Relaxed structures: Sr2CoAuP2

In Sr2CoAuP2, every Co atom was replaced by Fe or Ni. Each began in the structure of Sr2CoAuP2, and the atoms and the lattice relaxed within its symmetry.

Sr2CoAuP2 (P-6m2), spin-polarized, relaxed in PBEsol (our DFT code):
{"group": "P-6m2", "cell": {"a": 4.078, "c": 8.768}, "sites": [["Au", "1d", "1/3", "2/3", 0.5], ["Co", "1a", 0, 0, 0], ["P", "1b", 0, 0, 0.5], ["P", "1c", "1/3", "2/3", 0], ["Sr", "2i", "2/3", "1/3", 0.2368]]}

Sr2CoAuP2 (P-6m2), spin-polarized, relaxed in WC (GPAW):
{"group": "P-6m2", "cell": {"a": 4.098, "c": 8.781}, "sites": [["Au", "1d", "1/3", "2/3", 0.5], ["Co", "1a", 0, 0, 0], ["P", "1b", 0, 0, 0.5], ["P", "1c", "1/3", "2/3", 0], ["Sr", "2i", "2/3", "1/3", 0.2375]]}

Sr2CoAuP2 (P-6m2), spin-polarized, relaxed in r2SCAN (VASP):
{"group": "P-6m2", "cell": {"a": 4.148, "c": 8.798}, "sites": [["Au", "1d", "1/3", "2/3", 0.5], ["Co", "1a", 0, 0, 0], ["P", "1b", 0, 0, 0.5], ["P", "1c", "1/3", "2/3", 0], ["Sr", "2i", "2/3", "1/3", 0.2424]]}

Sr2CoAuP2 (P-6m2), spin-polarized, relaxed in HISS (our DFT code) (doubtful):
{"group": "P-6m2", "cell": {"a": 4.235, "c": 8.668}, "sites": [["Au", "1d", "1/3", "2/3", 0.5], ["Co", "1a", 0, 0, 0], ["P", "1b", 0, 0, 0.5], ["P", "1c", "1/3", "2/3", 0], ["Sr", "2i", "2/3", "1/3", 0.2516]]}

Sr2CoAuP2 (P-6m2), spin-polarized, relaxed in HSE06 (our DFT code) (doubtful):
{"group": "P-6m2", "cell": {"a": 4.22, "c": 8.759}, "sites": [["Au", "1d", "1/3", "2/3", 0.5], ["Co", "1a", 0, 0, 0], ["P", "1b", 0, 0, 0.5], ["P", "1c", "1/3", "2/3", 0], ["Sr", "2i", "2/3", "1/3", 0.2496]]}

Sr2FeAuP2 (P-6m2), spin-polarized, not the ground state, relaxed in WC (GPAW):
{"group": "P-6m2", "cell": {"a": 4.143, "c": 8.772}, "sites": [["Au", "1d", "1/3", "2/3", 0.5], ["Fe", "1a", 0, 0, 0], ["P", "1b", 0, 0, 0.5], ["P", "1c", "1/3", "2/3", 0], ["Sr", "2i", "2/3", "1/3", 0.2444]]}

Sr2FeAuP2 (P-6m2), spin-polarized, not the ground state, relaxed in r2SCAN (VASP) (doubtful):
{"group": "P-6m2", "cell": {"a": 4.223, "c": 8.772}, "sites": [["Au", "1d", "1/3", "2/3", 0.5], ["Fe", "1a", 0, 0, 0], ["P", "1b", 0, 0, 0.5], ["P", "1c", "1/3", "2/3", 0], ["Sr", "2i", "2/3", "1/3", 0.2526]]}

Sr2FeAuP2 (P-6m2), spin-polarized, not the ground state, relaxed in HISS (our DFT code) (doubtful):
{"group": "P-6m2", "cell": {"a": 4.234, "c": 8.77}, "sites": [["Au", "1d", "1/3", "2/3", 0.5], ["Fe", "1a", 0, 0, 0], ["P", "1b", 0, 0, 0.5], ["P", "1c", "1/3", "2/3", 0], ["Sr", "2i", "2/3", "1/3", 0.2574]]}

Sr2FeAuP2 (P-6m2), spin-polarized, not the ground state, relaxed in HSE06 (our DFT code) (doubtful):
{"group": "P-6m2", "cell": {"a": 4.241, "c": 8.769}, "sites": [["Au", "1d", "1/3", "2/3", 0.5], ["Fe", "1a", 0, 0, 0], ["P", "1b", 0, 0, 0.5], ["P", "1c", "1/3", "2/3", 0], ["Sr", "2i", "2/3", "1/3", 0.2561]]}

Sr2NiAuP2 (P-6m2), relaxed in WC (GPAW):
{"group": "P-6m2", "cell": {"a": 4.113, "c": 8.715}, "sites": [["Au", "1d", "1/3", "2/3", 0.5], ["Ni", "1a", 0, 0, 0], ["P", "1b", 0, 0, 0.5], ["P", "1c", "1/3", "2/3", 0], ["Sr", "2i", "2/3", "1/3", 0.2356]]}

Sr2NiAuP2 (P-6m2), relaxed in r2SCAN (VASP):
{"group": "P-6m2", "cell": {"a": 4.129, "c": 8.804}, "sites": [["Au", "1d", "1/3", "2/3", 0.5], ["Ni", "1a", 0, 0, 0], ["P", "1b", 0, 0, 0.5], ["P", "1c", "1/3", "2/3", 0], ["Sr", "2i", "2/3", "1/3", 0.2366]]}

Sr2NiAuP2 (P-6m2), relaxed in HISS (our DFT code):
{"group": "P-6m2", "cell": {"a": 4.126, "c": 8.73}, "sites": [["Au", "1d", "1/3", "2/3", 0.5], ["Ni", "1a", 0, 0, 0], ["P", "1b", 0, 0, 0.5], ["P", "1c", "1/3", "2/3", 0], ["Sr", "2i", "2/3", "1/3", 0.2362]]}

Sr2NiAuP2 (P-6m2), relaxed in HSE06 (our DFT code):
{"group": "P-6m2", "cell": {"a": 4.135, "c": 8.767}, "sites": [["Au", "1d", "1/3", "2/3", 0.5], ["Ni", "1a", 0, 0, 0], ["P", "1b", 0, 0, 0.5], ["P", "1c", "1/3", "2/3", 0], ["Sr", "2i", "2/3", "1/3", 0.2366]]}
